Computed properties of Ni2TeSe3 (R-3m)

The starting structure is a calculated one from the Alexandria database (agm005688402).

How was it computed?
Our DFT code relaxed the cell in r2SCAN+D3(BJ), with our DFT code's soft PAW datasets, plane waves to 500 eV, Gaussian smearing of 0.1 eV. That geometry also served for the hybrid HSE06+D3(BJ) (our DFT code). A copy was also relaxed with rVV10 (our DFT code) and optPBE-vdW (VASP).

Computing times, on virtual CPUs of a shared AMD EPYC server
Method | k-points | One run
r2SCAN+D3(BJ) (our DFT code) | 6×6×6 | 95 s on 1 CPU
r2SCAN+D3(BJ) (VASP) | 6×6×6 | not given
rVV10 (our DFT code) | 6×6×6 | 69 s on 1 CPU
optPBE-vdW (VASP) | 6×6×6 | not given
r2SCAN+rVV10 (our DFT code) | 6×6×6 | 91 s on 1 CPU
HSE06+D3(BJ) (our DFT code) | 6×6×6 | 3.3 min on 12 CPUs
PBEsol+DMFT (w2dynamics) | 6×6×6 | not given
One run is the wall time to compute the 12-atom cell from scratch, at fixed geometry with those k-points, plus any analysis of its bands, orbitals and charges, which differs between methods. DMFT's k-points and times are for primitive cells, which can have fewer atoms, and one run covers its bands and all the iterations of its loop.

The properties listed below are for a state with no moment on Ni. HSE06+D3(BJ) tends to make a metal's bands too wide and its moments too large, so a GGA is often nearer to measurement. optPBE-vdW is a nonlocal van der Waals functional whose exchange was fitted to molecular dimers. The density of states is a broadened average over interpolated bands, and can be 20% or more from the value at the Fermi level itself.

What does the calculation predict?
Formation energy (eV/atom): r2SCAN+D3(BJ) gives −0.282, rVV10 gives −0.200, optPBE-vdW gives −0.223
Volume per atom (Å³): r2SCAN+D3(BJ) gives 20.17, rVV10 gives 21.20, optPBE-vdW gives 21.32
Density of states within 0.4 eV of E_F (states/eV per atom): r2SCAN+D3(BJ) gives 0.49, HSE06+D3(BJ) gives 0.35, rVV10 gives 0.60, optPBE-vdW gives 0.60
Highest phonon at Γ (cm⁻¹): rVV10 gives 247

It has no band gap in r2SCAN+D3(BJ), and the states at the Fermi level are mainly Se p and Ni d. It has none in HSE06+D3(BJ) either. Dynamical mean-field theory (PBEsol+DMFT in w2dynamics; U = 8.5 eV and J = 0.93 eV on Ni d; a static U of 3 eV on Se p and 2 eV on Te p) describes the paramagnet at 600 K. Such results depend on U and J, and some true Mott insulators stay metals. The paramagnet is a Fermi liquid. It has a mass enhancement of 1.1 and no large unscreened d moment.

What is known of its stability?
At 0 K, rVV10 finds almost no stiffness against one strain.

Where are the atoms?
data_Ni2TeSe3
_symmetry_space_group_name_H-M 'R-3m'
_symmetry_Int_Tables_number 166
_cell_length_a 7.1
_cell_length_b 7.1
_cell_length_c 16.632
_cell_angle_alpha 90
_cell_angle_beta 90
_cell_angle_gamma 120
loop_
_atom_site_label
_atom_site_fract_x
_atom_site_fract_y
_atom_site_fract_z
Ni1 0 0 0
Ni2 0 0.5 0
Se1 0.1685 0.337 0.0725
Te1 0 0 0.2429